Crystal record: RuPt4 (I4/m)

This crystal was derived from FePt4 (I4/m) by replacing Fe by Ru.

Method
We optimised the atoms and lattice with plane-wave r2SCAN in our DFT code, keeping the symmetry. For comparison we relaxed it with the hybrid HSE06 (our DFT code), PBEsol (our DFT code) and the machine-learned potential MACE-MPA-0.

Computing times, on virtual CPUs of a shared AMD EPYC server
Method | k-points | One run
r2SCAN (our DFT code) | 11×11×11 | 70 s on 1 CPU
r2SCAN (VASP) | 11×11×11 | not given
PBEsol (our DFT code) | 11×11×11 | 41 s on 1 CPU
TM (VASP) | 11×11×11 | not given
r2SCAN (our DFT code, second run) | 11×11×11 | 54 s on 2 CPUs
HSE06 (our DFT code) | 9×9×9 | 40 s on 8 CPUs
MACE-MPA-0 | n/a | under 1 s on 1 CPU
PBEsol+DMFT (w2dynamics) | 12×12×12 | not given
One run is the wall time to compute the 5-atom cell from scratch, at fixed geometry with those k-points, plus any analysis of its bands, orbitals and charges, which differs between methods. DMFT's k-points and times are for primitive cells, which can have fewer atoms, and one run covers its bands and all the iterations of its loop.

HSE06 tends to make a metal's bands too wide and its moments too large, so a GGA is often nearer to measurement. The density of states is a broadened average over interpolated bands, and can be 20% or more from the value at the Fermi level itself.

Structure
The crystal is tetragonal (I4/m). Its primitive cell in POSCAR format:
RuPt4
1.0
-3.0905 3.0905 1.9507
3.0905 -3.0905 1.9507
3.0905 3.0905 -1.9507
Ru Pt
1 4
Direct
0 0 0
0.2029 0.3976 0.6005
0.7971 0.6024 0.3995
0.6024 0.2029 0.8053
0.3976 0.7971 0.1947

Properties
Property | r2SCAN | HSE06 | PBEsol | MACE-MPA-0
Formation energy (eV/atom) | 0.005 | 0.003 | 0.003 | 0.004
Volume per atom (Å³) | 14.91 | 14.72 | 14.67 | 15.22
Bulk modulus (GPa) | n/a | 295 | 301 | 276
Density of states at E_F (states/eV per atom) | 1.29 | 0.81 | 1.34 | n/a
Shear modulus (GPa) | n/a | 112 | 123 | 97
Debye temperature from elasticity (K) | n/a | 324 | 338 | 304
Highest phonon at Γ (cm⁻¹) | 178 | 183 | 186 | 163

It has no band gap in r2SCAN, and the states at the Fermi level are mainly Pt d and Ru d. It has none in HSE06 either. Dynamical mean-field theory (PBEsol+DMFT in w2dynamics; U = 4.7 eV and J = 0.62 eV on Ru d) describes the paramagnet at 600 K. Such results depend on U and J. The paramagnet is a Fermi liquid. It has a mass enhancement of 1.1 and no large unscreened d moment.

Stability
At 0 K, r2SCAN finds no imaginary vibration at the zone centre.